Relaxed structures: YScO3

In YScO3, every Y atom was replaced by In or La. Each began in the structure of YScO3, and the atoms and the lattice relaxed within its symmetry.

YScO3 (Imma), relaxed in optB88-vdW (SIESTA):
{"group": "Imma", "cell": {"a": 5.625, "b": 8.12, "c": 5.541}, "sites": [["O", "4e", 0, 0.25, 0.8656], ["O", "8g", 0.25, 0.0773, 0.25], ["Sc", "4a", 0, 0, 0], ["Y", "4e", 0, 0.25, 0.4667]]}

InScO3 (Imma), relaxed in PBEsol (our DFT code):
{"group": "Imma", "cell": {"a": 5.669, "b": 8.078, "c": 5.287}, "sites": [["In", "4e", 0, 0.25, 0.5469], ["O", "4e", 0, 0.25, 0.1614], ["O", "8g", 0.25, 0.0855, 0.75], ["Sc", "4a", 0, 0, 0]]}

InScO3 (Imma), relaxed in r2SCAN (our DFT code):
{"group": "Imma", "cell": {"a": 5.68, "b": 8.12, "c": 5.295}, "sites": [["In", "4e", 0, 0.25, 0.548], ["O", "4e", 0, 0.25, 0.163], ["O", "8g", 0.25, 0.0863, 0.75], ["Sc", "4a", 0, 0, 0]]}

InScO3 (Imma), relaxed in optB88-vdW (SIESTA):
{"group": "Imma", "cell": {"a": 5.728, "b": 8.158, "c": 5.374}, "sites": [["In", "4e", 0, 0.25, 0.543], ["O", "4e", 0, 0.25, 0.1566], ["O", "8g", 0.25, 0.0832, 0.75], ["Sc", "4a", 0, 0, 0]]}

LaScO3 (Imma), relaxed in HSE06 (our DFT code):
{"group": "Imma", "cell": {"a": 5.702, "b": 8.126, "c": 5.717}, "sites": [["La", "4e", 0, 0.25, 0.5177], ["O", "4e", 0, 0.25, 0.1078], ["O", "8g", 0.25, 0.0615, 0.75], ["Sc", "4a", 0, 0, 0]]}

InScO3 (Imma), held on the lattice of YScO3, relaxed in HSE06 (our DFT code):
{"group": "Imma", "cell": {"a": 5.601, "b": 8.108, "c": 5.488}, "sites": [["In", "4e", 0, 0.25, 0.4544], ["O", "4e", 0, 0.25, 0.8302], ["O", "8g", 0.25, 0.0865, 0.25], ["Sc", "4a", 0, 0, 0]]}

InScO3 (Imma), held on the lattice of YScO3, relaxed in PBEsol (our DFT code):
{"group": "Imma", "cell": {"a": 5.572, "b": 8.055, "c": 5.485}, "sites": [["In", "4e", 0, 0.25, 0.4571], ["O", "4e", 0, 0.25, 0.8347], ["O", "8g", 0.25, 0.0851, 0.25], ["Sc", "4a", 0, 0, 0]]}

InScO3 (Imma), held on the lattice of YScO3, relaxed in r2SCAN (our DFT code):
{"group": "Imma", "cell": {"a": 5.605, "b": 8.101, "c": 5.509}, "sites": [["In", "4e", 0, 0.25, 0.4556], ["O", "4e", 0, 0.25, 0.8322], ["O", "8g", 0.25, 0.0859, 0.25], ["Sc", "4a", 0, 0, 0]]}
